Trigonal GeAs4S7 from first principles

This crystal was modelled from GeSb4S7 (P-3m1) by replacing Sb by As.

The geometry is from r2SCAN+rVV10 (VASP, 500 eV cutoff) under symmetry constraints. Single-point runs followed with the hybrid HSE06 (VASP) and GLLB-SC (GPAW). Values from rev-vdW-DF2 (Quantum ESPRESSO) follow a separate relaxation.

Computing times, on virtual CPUs of a shared Intel Xeon server
Method | k-points | One run
r2SCAN+rVV10 (VASP) | 8×8×1 | not given
rev-vdW-DF2 (Quantum ESPRESSO) | 8×8×1 | not given
GLLB-SC (GPAW) | 8×8×1 | 77 s on 2 CPUs
TASK (GPAW) | 8×8×1 | 2.4 min on 2 CPUs
r2SCANh (VASP) | 4×4×1 | not given
HSE06 (VASP) | 5×5×1 | not given
One run is the wall time to compute the 12-atom cell from scratch, at fixed geometry with those k-points, plus any analysis of its bands, orbitals and charges, which differs between methods. Semilocal runs correct the energies, forces and stresses of HSE06 (VASP) for a coarse k-mesh, and a single run's time leaves them out.

A machine-learned potential finds that this structure, once disturbed, distorts and gains at least 8 meV per atom. The formation energy's elemental references include the S8 molecule. The HSE06 k-mesh is coarse, which can put its gap about 0.05 eV off.

The crystal is trigonal, P-3m1 (No. 164), with a = 3.634 Å, c = 21.117 Å. Its sites are S 1b (0, 0, 1/2), 2c (0, 0, 0.2188), 2d (2/3, 1/3, 0.3570), 2d (2/3, 1/3, 0.0752); Ge 1a (0, 0, 0); As 2d (1/3, 2/3, 0.1560), 2d (1/3, 2/3, 0.4208). Ge has 6 S at 2.63 Å; As has 6 S at 2.48 to 2.70 Å.

Property | Method and value
Band gap (eV) | r2SCAN+rVV10 gives 0.66, HSE06 gives 0.88, rev-vdW-DF2 gives 0.58, GLLB-SC gives 0.99
Formation energy (eV/atom) | r2SCAN+rVV10 gives −0.146, rev-vdW-DF2 gives −0.212
Volume per atom (Å³) | r2SCAN+rVV10 gives 20.13, rev-vdW-DF2 gives 20.19
Harmonic-mean electron mass (m_e) | r2SCAN+rVV10 gives 0.242, HSE06 gives 0.232, rev-vdW-DF2 gives 0.237, GLLB-SC gives 0.266
Harmonic-mean hole mass (m_e) | r2SCAN+rVV10 gives 0.50

In r2SCAN+rVV10 the conduction edge is mainly As p and S s. TASK in the program GPAW disagrees on the harmonic-mean electron mass, giving 0.444 m_e.